Tetragonal CdWMoO6 from first principles

This crystal was derived from CdTeMoO6 (P-421m) by replacing Te by W.

rev-vdW-DF2: plane-wave DFT (VASP), gave the structure

Computing times, on virtual CPUs of a shared server
Method | k-points | One run
rev-vdW-DF2 (VASP) | 7×7×4 | 2.4 min on 8 CPUs
One run is the wall time to compute the 18-atom cell from scratch, at fixed geometry with those k-points, plus any analysis of its bands, orbitals and charges, which differs between methods.

An atom moved by 1.0 Å as the cell relaxed, so its bonds may not be those that it was built with. The density of states is a broadened average over interpolated bands, and can be 20% or more from the value at the Fermi level itself.

Property | rev-vdW-DF2
Formation energy (eV/atom) | −1.920
Volume per atom (Å³) | 12.44
Density of states within 0.4 eV of E_F (states/eV per atom) | 0.41

It has no band gap in rev-vdW-DF2, and the states at the Fermi level are mainly Mo d and W d.

data_CdWMoO6
_symmetry_space_group_name_H-M 'P-421m'
_symmetry_Int_Tables_number 113
_cell_length_a 4.816
_cell_length_b 4.816
_cell_length_c 9.652
_cell_angle_alpha 90
_cell_angle_beta 90
_cell_angle_gamma 90
loop_
_atom_site_label
_atom_site_fract_x
_atom_site_fract_y
_atom_site_fract_z
O1 0.2908 0.2092 0.0665
O2 0.2992 0.2008 0.3641
O3 0.2217 0.7217 0.209
Mo1 0 0.5 0.084
Cd1 0 0 0.5
W1 0.5 0 0.229